Relaxed structures: InGa4P4Sb

In InGa4P4Sb, a fraction x of the P atoms was replaced by N. Every composition used one cell of 10 atoms with 4 of these sites, and the atoms and the lattice relaxed.

InGa4P3NSb (Cm), relaxed in r2SCAN (VASP):
{"group": "Cm", "cell": {"a": 12.773, "b": 3.899, "c": 9.521, "beta": 119.51}, "sites": [["Ga", "2a", 0.1255, 0.5, 0.3961], ["Ga", "2a", 0.1923, 0, 0.7818], ["Ga", "2a", 0.3167, 0.5, 0.2528], ["Ga", "2a", 0.4811, 0.5, 0.0001], ["In", "2a", 0.3825, 0, 0.5707], ["N", "2a", 0.2957, 0.5, 0.4452], ["P", "2a", 0.0098, 0, 0.2647], ["P", "2a", 0.1015, 0.5, 0.6303], ["P", "2a", 0.3924, 0, 0.8459], ["Sb", "2a", 0.2025, 0, 0.0624]]}

InGa4P3NSb (Cm), relaxed in PBEsol (VASP):
{"group": "Cm", "cell": {"a": 12.726, "b": 3.886, "c": 9.492, "beta": 119.51}, "sites": [["Ga", "2a", 0.1262, 0.5, 0.3955], ["Ga", "2a", 0.1915, 0, 0.7809], ["Ga", "2a", 0.3174, 0.5, 0.2542], ["Ga", "2a", 0.4805, 0.5, 0.0003], ["In", "2a", 0.3825, 0, 0.5708], ["N", "2a", 0.2962, 0.5, 0.4459], ["P", "2a", 0.0099, 0, 0.2652], ["P", "2a", 0.1009, 0.5, 0.6289], ["P", "2a", 0.3923, 0, 0.8457], ["Sb", "2a", 0.2026, 0, 0.0625]]}

InGa4P2N2Sb (Cm), relaxed in PBEsol (VASP):
{"group": "Cm", "cell": {"a": 12.46, "b": 3.68, "c": 9.239, "beta": 119.7}, "sites": [["Ga", "2a", 0.0434, 0, 0.0418], ["Ga", "2a", 0.1782, 0, 0.731], ["Ga", "2a", 0.2817, 0.5, 0.2099], ["Ga", "2a", 0.3776, 0, 0.6097], ["In", "2a", 0.1093, 0.5, 0.3935], ["N", "2a", 0.1102, 0.5, 0.1567], ["N", "2a", 0.2, 0, 0.5373], ["P", "2a", 0.393, 0, 0.3647], ["P", "2a", 0.4993, 0.5, 0.7579], ["Sb", "2a", 0.3074, 0.5, 0.9475]]}

InGa4PN3Sb (Cm), relaxed in r2SCAN (VASP):
{"group": "Cm", "cell": {"a": 12.095, "b": 3.549, "c": 8.957, "beta": 120.4}, "sites": [["Ga", "2a", 0.0368, 0, 0.0026], ["Ga", "2a", 0.1507, 0, 0.7292], ["Ga", "2a", 0.2889, 0.5, 0.216], ["Ga", "2a", 0.3957, 0, 0.6437], ["In", "2a", 0.116, 0.5, 0.389], ["N", "2a", 0.1064, 0.5, 0.1344], ["N", "2a", 0.2065, 0, 0.5528], ["N", "2a", 0.4934, 0.5, 0.7544], ["P", "2a", 0.4028, 0, 0.3857], ["Sb", "2a", 0.3029, 0.5, 0.9423]]}

InGa4PN3Sb (Cm), relaxed in PBEsol (VASP):
{"group": "Cm", "cell": {"a": 12.07, "b": 3.526, "c": 8.935, "beta": 120.65}, "sites": [["Ga", "2a", 0.0384, 0, 0.0035], ["Ga", "2a", 0.147, 0, 0.7245], ["Ga", "2a", 0.2905, 0.5, 0.217], ["Ga", "2a", 0.3946, 0, 0.6462], ["In", "2a", 0.1155, 0.5, 0.3868], ["N", "2a", 0.1075, 0.5, 0.1342], ["N", "2a", 0.2057, 0, 0.5517], ["N", "2a", 0.4925, 0.5, 0.755], ["P", "2a", 0.4053, 0, 0.3899], ["Sb", "2a", 0.3031, 0.5, 0.9413]]}

InGa4N4Sb (Cm), relaxed in r2SCAN (VASP):
{"group": "Cm", "cell": {"a": 11.721, "b": 3.394, "c": 8.665, "beta": 120.89}, "sites": [["Ga", "2a", 0.1095, 0.5, 0.3871], ["Ga", "2a", 0.1902, 0, 0.7404], ["Ga", "2a", 0.3428, 0.5, 0.2676], ["Ga", "2a", 0.4562, 0.5, 0.0019], ["In", "2a", 0.4159, 0, 0.6261], ["N", "2a", 0.0089, 0, 0.2618], ["N", "2a", 0.1054, 0.5, 0.6124], ["N", "2a", 0.3026, 0.5, 0.4596], ["N", "2a", 0.3831, 0, 0.8586], ["Sb", "2a", 0.1852, 0, 0.0344]]}

InGa4N4Sb (Cm), relaxed in PBEsol (VASP):
{"group": "Cm", "cell": {"a": 11.727, "b": 3.352, "c": 8.682, "beta": 121.04}, "sites": [["Ga", "2a", 0.0459, 0, 0.9972], ["Ga", "2a", 0.1547, 0, 0.7286], ["Ga", "2a", 0.3106, 0.5, 0.2622], ["Ga", "2a", 0.3891, 0, 0.6139], ["In", "2a", 0.0816, 0.5, 0.3694], ["N", "2a", 0.1181, 0.5, 0.1397], ["N", "2a", 0.197, 0, 0.5406], ["N", "2a", 0.3946, 0, 0.3907], ["N", "2a", 0.4911, 0.5, 0.7388], ["Sb", "2a", 0.3174, 0.5, 0.9689]]}
